Relaxed structures: WSnS3Se

In WSnS3Se, every Sn atom was replaced by Ti, Zr or Hf. Each began in the structure of WSnS3Se, and the atoms and the lattice relaxed within its symmetry.

WTiS3Se (P3m1), unstable to distortion according to a learned potential, relaxed in rev-vdW-DF2 (VASP):
{"group": "P3m1", "cell": {"a": 3.315, "c": 11.944}, "sites": [["S", "1a", 0, 0, 0.0002], ["S", "1b", "1/3", "2/3", 0.2449], ["S", "1c", "2/3", "1/3", 0.759], ["Se", "1a", 0, 0, 0.4896], ["Ti", "1c", "2/3", "1/3", 0.1225], ["W", "1b", "1/3", "2/3", 0.6338]]}

WZrS3Se (P3m1), unstable to distortion according to a learned potential, relaxed in rev-vdW-DF2 (VASP):
{"group": "P3m1", "cell": {"a": 3.473, "c": 11.949}, "sites": [["S", "1a", 0, 0, 0.9924], ["S", "1b", "1/3", "2/3", 0.252], ["S", "1c", "2/3", "1/3", 0.7521], ["Se", "1a", 0, 0, 0.497], ["W", "1b", "1/3", "2/3", 0.6344], ["Zr", "1c", "2/3", "1/3", 0.1221]]}

WHfS3Se (P3m1), unstable to distortion according to a learned potential, relaxed in rev-vdW-DF2 (VASP):
{"group": "P3m1", "cell": {"a": 3.456, "c": 11.979}, "sites": [["Hf", "1c", "2/3", "1/3", 0.122], ["S", "1a", 0, 0, 0.9945], ["S", "1b", "1/3", "2/3", 0.2497], ["S", "1c", "2/3", "1/3", 0.7525], ["Se", "1a", 0, 0, 0.4968], ["W", "1b", "1/3", "2/3", 0.6345]]}

WTiS3Se (P3m1), held on the lattice of WSnS3Se, relaxed in rev-vdW-DF2 (VASP):
{"group": "P3m1", "cell": {"a": 3.503, "c": 11.963}, "sites": [["S", "1a", 0, 0, 0.0057], ["S", "1b", "1/3", "2/3", 0.238], ["S", "1c", "2/3", "1/3", 0.7514], ["Se", "1a", 0, 0, 0.4983], ["Ti", "1c", "2/3", "1/3", 0.1218], ["W", "1b", "1/3", "2/3", 0.6348]]}
